Relaxed structures: Sc2Pd2Ga

Films of Sc2Pd2Ga with (100) faces were cut to different thicknesses. Each has the bulk's composition, and bare surfaces. Indices refer to the conventional cell of the ordered crystal (Immm). The in-plane lattice was held at the bulk's, and all atoms relaxed.

The (100) surface of Sc2Pd2Ga (Immm), 4.3 Å film, relaxed in r2SCAN:
10
Lattice="5.4729 0 0 0 7.7012 0 0 0 15.1301" pbc="T T F"
Ga 0 0 6.47
Pd 1.289 3.851 6.468
Pd 4.184 3.851 6.468
Sc 2.736 1.601 6.773
Sc 2.736 6.1 6.773
Sc 0 2.25 8.357
Sc 0 5.451 8.357
Pd 1.447 0 8.662
Pd 4.026 0 8.662
Ga 2.736 3.851 8.66

The (100) surface of Sc2Pd2Ga (Immm), 4.3 Å film, relaxed in PBEsol:
10
Lattice="5.4274 0 0 0 7.6574 0 0 0 15.1301" pbc="T T F"
Ga 0 0 6.447
Pd 1.278 3.829 6.512
Pd 4.149 3.829 6.512
Sc 2.714 1.593 6.757
Sc 2.714 6.064 6.757
Sc 0 2.235 8.373
Sc 0 5.422 8.373
Pd 1.435 0 8.618
Pd 3.992 0 8.618
Ga 2.714 3.829 8.683

The (100) surface of Sc2Pd2Ga (Immm), 6.4 Å film, relaxed in r2SCAN:
15
Lattice="5.4729 0 0 0 7.7012 0 0 0 17.2601" pbc="T T F"
Ga 0 0 6.495
Pd 1.268 3.851 6.5
Pd 4.205 3.851 6.5
Sc 2.736 1.668 6.877
Sc 2.736 6.033 6.877
Pd 1.402 0 8.63
Pd 4.071 0 8.63
Sc 0 2.372 8.63
Ga 2.736 3.851 8.63
Sc 0 5.33 8.63
Sc 2.736 1.668 10.383
Sc 2.736 6.033 10.383
Ga 0 0 10.765
Pd 1.268 3.851 10.76
Pd 4.205 3.851 10.76

The (100) surface of Sc2Pd2Ga (Immm), 6.4 Å film, relaxed in PBEsol:
15
Lattice="5.4274 0 0 0 7.6574 0 0 0 17.2601" pbc="T T F"
Ga 0 0 6.438
Pd 1.26 3.829 6.568
Pd 4.167 3.829 6.568
Sc 2.714 1.606 6.772
Sc 2.714 6.052 6.772
Pd 1.403 0 8.63
Pd 4.024 0 8.63
Sc 0 2.317 8.63
Ga 2.714 3.829 8.63
Sc 0 5.341 8.63
Sc 2.714 1.606 10.488
Sc 2.714 6.052 10.488
Pd 1.26 3.829 10.692
Pd 4.167 3.829 10.692
Ga 0 0 10.822

The (100) surface of Sc2Pd2Ga (Immm), 8.5 Å film, relaxed in r2SCAN:
20
Lattice="5.4729 0 0 0 7.7012 0 0 0 19.3901" pbc="T T F"
Ga 0 0 6.384
Pd 1.282 3.851 6.564
Pd 4.191 3.851 6.564
Sc 2.736 1.577 6.673
Sc 2.736 6.124 6.673
Pd 1.432 0 8.629
Pd 4.041 0 8.629
Sc 0 2.295 8.593
Ga 2.736 3.851 8.632
Sc 0 5.406 8.593
Ga 0 0 10.758
Sc 2.736 1.556 10.797
Pd 1.305 3.851 10.761
Pd 4.168 3.851 10.761
Sc 2.736 6.146 10.797
Sc 0 2.273 12.717
Sc 0 5.428 12.717
Pd 1.454 0 12.826
Pd 4.018 0 12.826
Ga 2.736 3.851 13.006

The (100) surface of Sc2Pd2Ga (Immm), 8.5 Å film, relaxed in PBEsol:
20
Lattice="5.4274 0 0 0 7.6574 0 0 0 19.3901" pbc="T T F"
Ga 0 0 6.398
Pd 1.273 3.829 6.588
Pd 4.155 3.829 6.588
Sc 2.714 1.567 6.691
Sc 2.714 6.09 6.691
Pd 1.417 0 8.628
Pd 4.01 0 8.628
Sc 0 2.291 8.601
Ga 2.714 3.829 8.647
Sc 0 5.367 8.601
Ga 0 0 10.743
Sc 2.714 1.538 10.789
Pd 1.296 3.829 10.762
Pd 4.131 3.829 10.762
Sc 2.714 6.12 10.789
Sc 0 2.262 12.699
Sc 0 5.396 12.699
Pd 1.441 0 12.802
Pd 3.986 0 12.802
Ga 2.714 3.829 12.992
